Magnetic moments of Cs4CuMnF8 (I4/mcm)

The starting structure is that of K2CuF4 (I4/mcm), with the Cu on one of its sites replaced by Mn, and K replaced by Cs.

VASP relaxed the atoms and the lattice in PBE+U, with PBE PAW potentials (F, Mn_pv, Cu, Cs_sv), a 520 eV cutoff, Gaussian smearing of 0.05 eV, U = 3.9 eV on Mn d and 4×4×4 k-points along the computed cell's own vectors. r2SCAN was run once at that geometry, with no U, from the same starting spins. The spins are collinear and spin–orbit coupling is left out, so no moment has an orbital part. An atom's moment is the part within a sphere round it, so the atoms' moments needn't add up to the cell's. In a test, such moments on V to Ni lay typically 0.2 to 0.4 μB from measured ordered moments. In a test, a search of spin orders like the one below ended with antiparallel spins for three in four known antiferromagnets, and with parallel ones for seven in eight ferromagnets.

Computing times, on virtual CPUs of a shared server
Method | k-points | Work | Runs | Total CPU time
PBE+U (VASP) | 4×4×4 | 1 cell of 28 atoms, relaxed | 4 | 6 h
r2SCAN (VASP) | 4×4×4 | 1 cell of 28 atoms, fixed geometry | 1 | 3.8 h
A total includes any relaxation, mostly from another method's geometry, and further runs for band edges, spin states, other properties or references, whose cells and meshes can differ.

The PBE+U formation energy is against the pure elements, each relaxed by the same method but with no U on Mn. It includes the fitted corrections of Wang et al. (2021) that the Materials Project uses: −0.462 eV for each F and −1.668 eV for each Mn. In a test on known compounds, such values lay typically 0.05 eV per atom from measured enthalpies, and over 0.18 in one case of ten. It doesn't show whether the crystal is stable against other compounds.

The crystal is tetragonal (I4/mcm). Its 28-atom cell in extended XYZ format, in Å:
28
Lattice="0 -6.3171 0 -6.3171 0 0 3.1585 -3.1585 -14.5239" pbc="T T T"
F -3.159 -3.159 -9.371
F -1.579 -4.738 -7.262
F 0 -3.159 -12.559
F -1.579 -1.579 -7.262
F -1.798 -1.36 0
F 0 -6.317 -5.153
F -3.159 -6.317 -12.559
F -3.159 -6.317 -1.965
F -3.159 -3.159 -5.153
F 1.579 -4.738 -7.262
F -4.519 -4.957 0
F 0 -3.159 -1.965
F -4.957 -1.798 0
F 0 -6.317 -9.371
F -1.36 -4.519 0
F 1.579 -1.579 -7.262
Mn 0 -6.317 -7.262
Mn -3.159 -3.159 -7.262
Cu 0 -3.159 0
Cu -3.159 0 0
Cs -3.159 -3.159 -2.045
Cs 0 -6.317 -12.479
Cs 0 -6.317 -2.045
Cs -3.159 -3.159 -12.479
Cs 0 -3.159 -5.091
Cs -3.159 -6.317 -9.433
Cs 0 -3.159 -9.433
Cs -3.159 -6.317 -5.091

Spin moments in μB, in the same order of atoms:
PBE+U: 0.02 0.04 0.07 0.04 0.07 0.02 0.07 0.07 0.02 0.04 0.07 0.07 0.07 0.02 0.07 0.04 4.68 4.68 0.69 0.69 0.00 0.00 0.00 0.00 0.00 0.00 0.00 0.00
r2SCAN: 0.03 0.05 0.06 0.05 0.06 0.03 0.06 0.06 0.03 0.05 0.06 0.06 0.06 0.03 0.06 0.05 4.62 4.62 0.74 0.74 0.00 0.00 0.00 0.00 0.00 0.00 0.00 0.00

Property | Method and value
Net spin moment of the 28-atom cell | PBE+U gives 12.00 μB, r2SCAN gives 11.98 μB
Formation energy | PBE+U gives −2.764 eV/atom
Volume | PBE+U gives 20.70 Å³ per atom

In PBE+U the state given has parallel spins, and a gap at the computed k-points. Its spins started with sizes of 5 μB on Mn and 1 μB on Cu. The crystal was first relaxed from a start with parallel spins, and two other patterns of signs were then tried at that geometry. The first state is the one given. The nearest other had antiparallel spins that don't cancel, with a net moment of 8.00 μB for this cell, and lay within 1 meV per atom of Cu or Mn of it, above or below. So small a difference leaves the true order open. The relaxation kept the symmetry of the atoms and their starting spins. Any distortions of under 0.02 Å were then averaged out.